Computed properties of Ta2Ti2Si3Ge (Pm)

Ta2Ti2Si3Ge was modelled from W2Ti2Si3Ge (Pm; itself made from TiSi by substitution) by replacing W by Ta.

The geometry is from PBEsol (VASP, 500 eV cutoff) under symmetry constraints. Values from the machine-learned potential PET-OMat-S follow a separate relaxation.

Computing times, on virtual CPUs of a shared server
Method | k-points | One run
PBEsol (VASP) | 7×13×5 | 3.5 min on 4 CPUs
r2SCAN (VASP) | 7×13×5 | 4.3 min on 8 CPUs
PET-OMat-S | n/a | under 1 s on 1 CPU
One run is the wall time to compute the 8-atom cell from scratch, at fixed geometry with those k-points, plus any analysis of its bands, orbitals and charges, which differs between methods.

The density of states is a broadened average over interpolated bands, and can be 20% or more from the value at the Fermi level itself.

Method | Formation energy (eV/atom) | Volume per atom (Å³) | Bulk modulus (GPa) | Density of states at E_F (states/eV per atom)
PBEsol | −0.428 | 15.39 | n/a | 0.44
PET-OMat-S | −0.348 | 15.84 | 150 | n/a

It has no band gap in PBEsol, and the states at the Fermi level are mainly Ti d and Ta d.

At 0 K, PET-OMat-S finds no imaginary vibration in a supercell of 64 atoms.

Monoclinic, Pm (No. 6), with a = 5.098 Å, b = 2.913 Å, c = 8.291 Å, β = 90.0°
Si 1a (0.371, 0, 0.754), 1a (0.361, 0, 0.247), 1b (0.859, 1/2, 0.755)
Ti 1b (0.531, 1/2, 0.000), 1a (0.036, 0, 0.995)
Ge 1b (0.870, 1/2, 0.244)
Ta 1a (0.035, 0, 0.505), 1b (0.532, 1/2, 0.500)